Relaxed structures: TaAu5

Films of TaAu5 with (100) faces were cut to different thicknesses. Each has the bulk's composition, and bare surfaces. The in-plane lattice was held at the bulk's, and all atoms relaxed.

The (100) surface of TaAu5 (C2/m), 6.0 Å film, relaxed in r2SCAN:
6
Lattice="2.8681 0 0 0 6.2077 0 0 0 16.9415" pbc="T T F"
Au 0 0.103 6.589
Au 0 3.036 6.589
Ta 1.434 1.569 8.471
Au 1.434 4.673 8.471
Au 0 0.103 10.353
Au 0 3.036 10.353

The (100) surface of TaAu5 (C2/m), 6.0 Å film, relaxed in PBEsol:
6
Lattice="2.8576 0 0 0 6.0213 0 0 0 16.9415" pbc="T T F"
Au 0 0.079 6.576
Au 0 2.964 6.576
Ta 1.429 1.522 8.471
Au 1.429 4.533 8.471
Au 0 0.08 10.366
Au 0 2.965 10.366

The (100) surface of TaAu5 (C2/m), 17.9 Å film, relaxed in r2SCAN:
18
Lattice="2.8681 0 0 0 6.2077 0 0 0 28.8785" pbc="T T F"
Au 0 0.161 6.448
Au 0 3.112 6.732
Ta 1.434 1.485 8.459
Au 1.434 4.863 8.489
Au 0 3.039 10.308
Au 0 0.067 10.521
Au 1.434 1.641 12.538
Au 1.434 4.611 12.462
Au 0 0.035 14.439
Ta 0 3.139 14.439
Au 1.434 4.636 16.34
Au 1.434 1.666 16.416
Au 0 0.003 18.358
Au 0 3.238 18.57
Au 1.434 1.414 20.39
Ta 1.434 4.792 20.42
Au 0 3.165 22.147
Au 0 6.116 22.43

The (100) surface of TaAu5 (C2/m), 17.9 Å film, relaxed in PBEsol:
18
Lattice="2.8576 0 0 0 6.0213 0 0 0 28.8785" pbc="T T F"
Au 0 0.108 6.504
Au 0 3.018 6.626
Ta 1.429 1.502 8.451
Au 1.429 4.633 8.487
Au 0 2.984 10.362
Au 0 0.068 10.468
Au 1.429 1.579 12.511
Au 1.429 4.502 12.463
Au 0 0.034 14.439
Ta 0 3.044 14.439
Au 1.429 1.586 16.416
Au 1.429 4.51 16.367
Au 0 0 18.41
Au 0 3.105 18.516
Au 1.429 1.456 20.391
Ta 1.429 4.587 20.427
Au 0 3.071 22.253
Au 0 5.98 22.375
